Relaxed structures: Pd2Ga3

In Pd2Ga3, every Ga atom was replaced by Mg, Al, Cd or Sn. Each began in the structure of Pd2Ga3, and the atoms and the lattice relaxed within its symmetry.

Pd2Ga3 (P-3m1), relaxed in SG4 (VASP):
{"group": "P-3m1", "cell": {"a": 4.229, "c": 5.171}, "sites": [["Ga", "1a", 0, 0, 0], ["Ga", "2d", "1/3", "2/3", 0.6379], ["Pd", "2d", "1/3", "2/3", 0.1498]]}

Pd2Ga3 (P-3m1), relaxed in WC (GPAW):
{"group": "P-3m1", "cell": {"a": 4.244, "c": 5.186}, "sites": [["Ga", "1a", 0, 0, 0], ["Ga", "2d", "1/3", "2/3", 0.6388], ["Pd", "2d", "1/3", "2/3", 0.1517]]}

Pd2Ga3 (P-3m1), relaxed in LAK (VASP):
{"group": "P-3m1", "cell": {"a": 4.335, "c": 5.283}, "sites": [["Ga", "1a", 0, 0, 0], ["Ga", "2d", "1/3", "2/3", 0.6394], ["Pd", "2d", "1/3", "2/3", 0.1521]]}

Pd2Ga3 (P-3m1), relaxed in HISS (our DFT code):
{"group": "P-3m1", "cell": {"a": 4.225, "c": 5.192}, "sites": [["Ga", "1a", 0, 0, 0], ["Ga", "2d", "1/3", "2/3", 0.639], ["Pd", "2d", "1/3", "2/3", 0.152]]}

Pd2Mg3 (P-3m1), relaxed in r2SCAN (our DFT code):
{"group": "P-3m1", "cell": {"a": 4.469, "c": 5.395}, "sites": [["Mg", "1a", 0, 0, 0], ["Mg", "2d", "1/3", "2/3", 0.6519], ["Pd", "2d", "1/3", "2/3", 0.1487]]}

Pd2Mg3 (P-3m1), relaxed in SG4 (VASP):
{"group": "P-3m1", "cell": {"a": 4.452, "c": 5.389}, "sites": [["Mg", "1a", 0, 0, 0], ["Mg", "2d", "1/3", "2/3", 0.6495], ["Pd", "2d", "1/3", "2/3", 0.1443]]}

Pd2Mg3 (P-3m1), relaxed in WC (GPAW):
{"group": "P-3m1", "cell": {"a": 4.453, "c": 5.397}, "sites": [["Mg", "1a", 0, 0, 0], ["Mg", "2d", "1/3", "2/3", 0.6505], ["Pd", "2d", "1/3", "2/3", 0.1469]]}

Pd2Mg3 (P-3m1), relaxed in LAK (VASP):
{"group": "P-3m1", "cell": {"a": 4.526, "c": 5.465}, "sites": [["Mg", "1a", 0, 0, 0], ["Mg", "2d", "1/3", "2/3", 0.6522], ["Pd", "2d", "1/3", "2/3", 0.1514]]}

Pd2Mg3 (P-3m1), relaxed in HSE06 (our DFT code):
{"group": "P-3m1", "cell": {"a": 4.475, "c": 5.437}, "sites": [["Mg", "1a", 0, 0, 0], ["Mg", "2d", "1/3", "2/3", 0.6529], ["Pd", "2d", "1/3", "2/3", 0.1494]]}

Pd2Mg3 (P-3m1), relaxed in HISS (our DFT code):
{"group": "P-3m1", "cell": {"a": 4.478, "c": 5.447}, "sites": [["Mg", "1a", 0, 0, 0], ["Mg", "2d", "1/3", "2/3", 0.6539], ["Pd", "2d", "1/3", "2/3", 0.15]]}

Pd2Al3 (P-3m1), relaxed in SG4 (VASP):
{"group": "P-3m1", "cell": {"a": 4.198, "c": 5.161}, "sites": [["Al", "1a", 0, 0, 0], ["Al", "2d", "1/3", "2/3", 0.6446], ["Pd", "2d", "1/3", "2/3", 0.1548]]}

Pd2Al3 (P-3m1), relaxed in LAK (VASP):
{"group": "P-3m1", "cell": {"a": 4.252, "c": 5.23}, "sites": [["Al", "1a", 0, 0, 0], ["Al", "2d", "1/3", "2/3", 0.6451], ["Pd", "2d", "1/3", "2/3", 0.159]]}

Pd2Cd3 (P-3m1), relaxed in r2SCAN (our DFT code):
{"group": "P-3m1", "cell": {"a": 4.538, "c": 5.506}, "sites": [["Cd", "1a", 0, 0, 0], ["Cd", "2d", "1/3", "2/3", 0.6468], ["Pd", "2d", "1/3", "2/3", 0.1492]]}

Pd2Cd3 (P-3m1), relaxed in SG4 (VASP):
{"group": "P-3m1", "cell": {"a": 4.505, "c": 5.481}, "sites": [["Cd", "1a", 0, 0, 0], ["Cd", "2d", "1/3", "2/3", 0.6447], ["Pd", "2d", "1/3", "2/3", 0.1459]]}

Pd2Cd3 (P-3m1), relaxed in WC (GPAW):
{"group": "P-3m1", "cell": {"a": 4.497, "c": 5.473}, "sites": [["Cd", "1a", 0, 0, 0], ["Cd", "2d", "1/3", "2/3", 0.6453], ["Pd", "2d", "1/3", "2/3", 0.1478]]}

Pd2Cd3 (P-3m1), relaxed in LAK (VASP):
{"group": "P-3m1", "cell": {"a": 4.694, "c": 5.702}, "sites": [["Cd", "1a", 0, 0, 0], ["Cd", "2d", "1/3", "2/3", 0.6478], ["Pd", "2d", "1/3", "2/3", 0.1499]]}

Pd2Cd3 (P-3m1), relaxed in HSE06 (our DFT code):
{"group": "P-3m1", "cell": {"a": 4.571, "c": 5.525}, "sites": [["Cd", "1a", 0, 0, 0], ["Cd", "2d", "1/3", "2/3", 0.6492], ["Pd", "2d", "1/3", "2/3", 0.1499]]}

Pd2Cd3 (P-3m1), relaxed in HISS (our DFT code):
{"group": "P-3m1", "cell": {"a": 4.561, "c": 5.519}, "sites": [["Cd", "1a", 0, 0, 0], ["Cd", "2d", "1/3", "2/3", 0.6506], ["Pd", "2d", "1/3", "2/3", 0.1515]]}

Pd2Sn3 (P-3m1), unstable to distortion according to a learned potential, relaxed in SG4 (VASP):
{"group": "P-3m1", "cell": {"a": 4.521, "c": 5.898}, "sites": [["Pd", "2d", "1/3", "2/3", 0.1744], ["Sn", "1a", 0, 0, 0], ["Sn", "2d", "1/3", "2/3", 0.6552]]}

Pd2Sn3 (P-3m1), unstable to distortion according to a learned potential, relaxed in WC (GPAW):
{"group": "P-3m1", "cell": {"a": 4.492, "c": 6.044}, "sites": [["Pd", "2d", "1/3", "2/3", 0.1851], ["Sn", "1a", 0, 0, 0], ["Sn", "2d", "1/3", "2/3", 0.6548]]}

Pd2Sn3 (P-3m1), unstable to distortion according to a learned potential, relaxed in LAK (VASP):
{"group": "P-3m1", "cell": {"a": 4.617, "c": 6.256}, "sites": [["Pd", "2d", "1/3", "2/3", 0.1961], ["Sn", "1a", 0, 0, 0], ["Sn", "2d", "1/3", "2/3", 0.6559]]}

Pd2Sn3 (P-3m1), unstable to distortion according to a learned potential, relaxed in HSE06 (our DFT code):
{"group": "P-3m1", "cell": {"a": 4.508, "c": 6.079}, "sites": [["Pd", "2d", "1/3", "2/3", 0.1887], ["Sn", "1a", 0, 0, 0], ["Sn", "2d", "1/3", "2/3", 0.6551]]}

Pd2Sn3 (P-3m1), unstable to distortion according to a learned potential, relaxed in HISS (our DFT code):
{"group": "P-3m1", "cell": {"a": 4.498, "c": 6.033}, "sites": [["Pd", "2d", "1/3", "2/3", 0.188], ["Sn", "1a", 0, 0, 0], ["Sn", "2d", "1/3", "2/3", 0.6547]]}

Pd2Sn3 (P-3m1), held on the lattice of Pd2Ga3, relaxed in r2SCAN (our DFT code):
{"group": "P-3m1", "cell": {"a": 4.244, "c": 5.194}, "sites": [["Pd", "2d", "1/3", "2/3", 0.1638], ["Sn", "1a", 0, 0, 0], ["Sn", "2d", "1/3", "2/3", 0.6496]]}

Pd2Sn3 (P-3m1), held on the lattice of Pd2Ga3, relaxed in PBEsol (our DFT code):
{"group": "P-3m1", "cell": {"a": 4.236, "c": 5.171}, "sites": [["Pd", "2d", "1/3", "2/3", 0.1617], ["Sn", "1a", 0, 0, 0], ["Sn", "2d", "1/3", "2/3", 0.6487]]}

Pd2Sn3 (P-3m1), held on the lattice of Pd2Ga3, relaxed in SG4 (VASP):
{"group": "P-3m1", "cell": {"a": 4.23, "c": 5.171}, "sites": [["Pd", "2d", "1/3", "2/3", 0.1606], ["Sn", "1a", 0, 0, 0], ["Sn", "2d", "1/3", "2/3", 0.6477]]}

Pd2Sn3 (P-3m1), held on the lattice of Pd2Ga3, relaxed in WC (GPAW):
{"group": "P-3m1", "cell": {"a": 4.244, "c": 5.186}, "sites": [["Pd", "2d", "1/3", "2/3", 0.1629], ["Sn", "1a", 0, 0, 0], ["Sn", "2d", "1/3", "2/3", 0.6491]]}

Pd2Sn3 (P-3m1), held on the lattice of Pd2Ga3, relaxed in LAK (VASP):
{"group": "P-3m1", "cell": {"a": 4.332, "c": 5.291}, "sites": [["Pd", "2d", "1/3", "2/3", 0.1668], ["Sn", "1a", 0, 0, 0], ["Sn", "2d", "1/3", "2/3", 0.6509]]}

Pd2Sn3 (P-3m1), held on the lattice of Pd2Ga3, relaxed in HSE06 (our DFT code):
{"group": "P-3m1", "cell": {"a": 4.243, "c": 5.211}, "sites": [["Pd", "2d", "1/3", "2/3", 0.1621], ["Sn", "1a", 0, 0, 0], ["Sn", "2d", "1/3", "2/3", 0.6484]]}

Pd2Sn3 (P-3m1), held on the lattice of Pd2Ga3, relaxed in HISS (our DFT code):
{"group": "P-3m1", "cell": {"a": 4.225, "c": 5.192}, "sites": [["Pd", "2d", "1/3", "2/3", 0.1622], ["Sn", "1a", 0, 0, 0], ["Sn", "2d", "1/3", "2/3", 0.6483]]}
